Relaxed structures: CoNi2GeSi2

In CoNi2GeSi2, every Co atom was replaced by Ir or Pt. Each began in the structure of CoNi2GeSi2, and the atoms and the lattice relaxed within its symmetry.

CoNi2GeSi2 (Pm), relaxed in vdW-DF-cx (SIESTA):
{"group": "Pm", "cell": {"a": 4.771, "b": 3.223, "c": 9.318, "beta": 90.01}, "sites": [["Co", "1a", 0.66, 0, 0.321], ["Co", "1b", 0.3364, 0.5, 0.8357], ["Ge", "1b", 0.8316, 0.5, 0.8366], ["Ge", "1b", 0.8404, 0.5, 0.4915], ["Ni", "1a", 0.6531, 0, 0.6615], ["Ni", "1a", 0.6605, 0, 0.0176], ["Ni", "1b", 0.3382, 0.5, 0.5036], ["Ni", "1b", 0.3391, 0.5, 0.161], ["Si", "1a", 0.1609, 0, 0.6731], ["Si", "1a", 0.1619, 0, 0.9981], ["Si", "1a", 0.1688, 0, 0.328], ["Si", "1b", 0.8491, 0.5, 0.1722]]}

IrNi2GeSi2 (Pm), relaxed in vdW-DF-cx (SIESTA):
{"group": "Pm", "cell": {"a": 4.907, "b": 3.397, "c": 9.265, "beta": 90.12}, "sites": [["Ge", "1b", 0.8318, 0.5, 0.1616], ["Ge", "1b", 0.8437, 0.5, 0.4984], ["Ir", "1a", 0.6575, 0, 0.6789], ["Ir", "1b", 0.3369, 0.5, 0.1677], ["Ni", "1a", 0.6619, 0, 0.3413], ["Ni", "1a", 0.6669, 0, 0.981], ["Ni", "1b", 0.3293, 0.5, 0.8428], ["Ni", "1b", 0.3331, 0.5, 0.4913], ["Si", "1a", 0.1594, 0, 0.3353], ["Si", "1a", 0.1605, 0, 0.995], ["Si", "1a", 0.1678, 0, 0.6711], ["Si", "1b", 0.8513, 0.5, 0.8354]]}

PtNi2GeSi2 (Pm), relaxed in vdW-DF-cx (SIESTA):
{"group": "Pm", "cell": {"a": 4.917, "b": 3.348, "c": 9.613, "beta": 90.12}, "sites": [["Ge", "1b", 0.8332, 0.5, 0.8366], ["Ge", "1b", 0.8395, 0.5, 0.5088], ["Ni", "1a", 0.6582, 0, 0.6672], ["Ni", "1a", 0.6625, 0, 0.0126], ["Ni", "1b", 0.3299, 0.5, 0.1669], ["Ni", "1b", 0.3356, 0.5, 0.4944], ["Pt", "1a", 0.6622, 0, 0.319], ["Pt", "1b", 0.3341, 0.5, 0.8377], ["Si", "1a", 0.1605, 0, 0.014], ["Si", "1a", 0.1652, 0, 0.3306], ["Si", "1a", 0.1686, 0, 0.656], ["Si", "1b", 0.8505, 0.5, 0.1562]]}

PtNi2GeSi2 (Pm), held on the lattice of CoNi2GeSi2, relaxed in PBEsol (VASP):
{"group": "Pm", "cell": {"a": 4.728, "b": 3.202, "c": 9.249, "beta": 90.01}, "sites": [["Ge", "1b", 0.8394, 0.5, 0.8365], ["Ge", "1b", 0.8448, 0.5, 0.5092], ["Ni", "1a", 0.6556, 0, 0.6665], ["Ni", "1a", 0.6582, 0, 0.0103], ["Ni", "1b", 0.3349, 0.5, 0.1653], ["Ni", "1b", 0.3402, 0.5, 0.4967], ["Pt", "1a", 0.6555, 0, 0.3226], ["Pt", "1b", 0.3408, 0.5, 0.8367], ["Si", "1a", 0.156, 0, 0.0139], ["Si", "1a", 0.1597, 0, 0.3305], ["Si", "1a", 0.1634, 0, 0.6556], ["Si", "1b", 0.8515, 0.5, 0.156]]}

PtNi2GeSi2 (Pm), held on the lattice of CoNi2GeSi2, relaxed in vdW-DF-cx (SIESTA):
{"group": "Pm", "cell": {"a": 4.771, "b": 3.224, "c": 9.314, "beta": 90.02}, "sites": [["Ge", "1b", 0.84, 0.5, 0.8362], ["Ge", "1b", 0.8454, 0.5, 0.5092], ["Ni", "1a", 0.6559, 0, 0.6665], ["Ni", "1a", 0.6582, 0, 0.0106], ["Ni", "1b", 0.3338, 0.5, 0.1659], ["Ni", "1b", 0.3401, 0.5, 0.4965], ["Pt", "1a", 0.6557, 0, 0.3218], ["Pt", "1b", 0.3407, 0.5, 0.8369], ["Si", "1a", 0.1556, 0, 0.0139], ["Si", "1a", 0.159, 0, 0.3308], ["Si", "1a", 0.1633, 0, 0.6558], ["Si", "1b", 0.8524, 0.5, 0.1559]]}
